Relaxed structures: Co3SnC

In Co3SnC, the spins of the Co atoms were started parallel, alternating in sign from one plane of Co to the next, or absent. Indices refer to the conventional cell of the ordered crystal (Pm-3m). The atoms, the lattice and the sizes of the moments relaxed in each state.

Co3SnC (Pm-3m), spins ferromagnetic, relaxed in PBEsol (GPAW):
{"group": "Pm-3m", "cell": {"a": 3.8}, "sites": [["C", "1b", 0.5, 0.5, 0.5], ["Co", "3c", 0, 0.5, 0.5], ["Sn", "1a", 0, 0, 0]]}

Co3SnC (Pm-3m), spins ferromagnetic, relaxed in LDA (VASP) (doubtful):
{"group": "Pm-3m", "cell": {"a": 3.759}, "sites": [["C", "1b", 0.5, 0.5, 0.5], ["Co", "3c", 0, 0.5, 0.5], ["Sn", "1a", 0, 0, 0]]}

Co3SnC (Pm-3m), spins ferromagnetic, relaxed in SCAN (VASP) (doubtful):
{"group": "Pm-3m", "cell": {"a": 3.815}, "sites": [["C", "1b", 0.5, 0.5, 0.5], ["Co", "3c", 0, 0.5, 0.5], ["Sn", "1a", 0, 0, 0]]}

Co3SnC (Pm-3m), no spin, relaxed in PBEsol (GPAW):
{"group": "Pm-3m", "cell": {"a": 3.794}, "sites": [["C", "1b", 0.5, 0.5, 0.5], ["Co", "3c", 0, 0.5, 0.5], ["Sn", "1a", 0, 0, 0]]}

Co3SnC (Pm-3m), no spin, relaxed in LDA (VASP):
{"group": "Pm-3m", "cell": {"a": 3.758}, "sites": [["C", "1b", 0.5, 0.5, 0.5], ["Co", "3c", 0, 0.5, 0.5], ["Sn", "1a", 0, 0, 0]]}

Co3SnC (Pm-3m), no spin, relaxed in SCAN (VASP):
{"group": "Pm-3m", "cell": {"a": 3.789}, "sites": [["C", "1b", 0.5, 0.5, 0.5], ["Co", "3c", 0, 0.5, 0.5], ["Sn", "1a", 0, 0, 0]]}
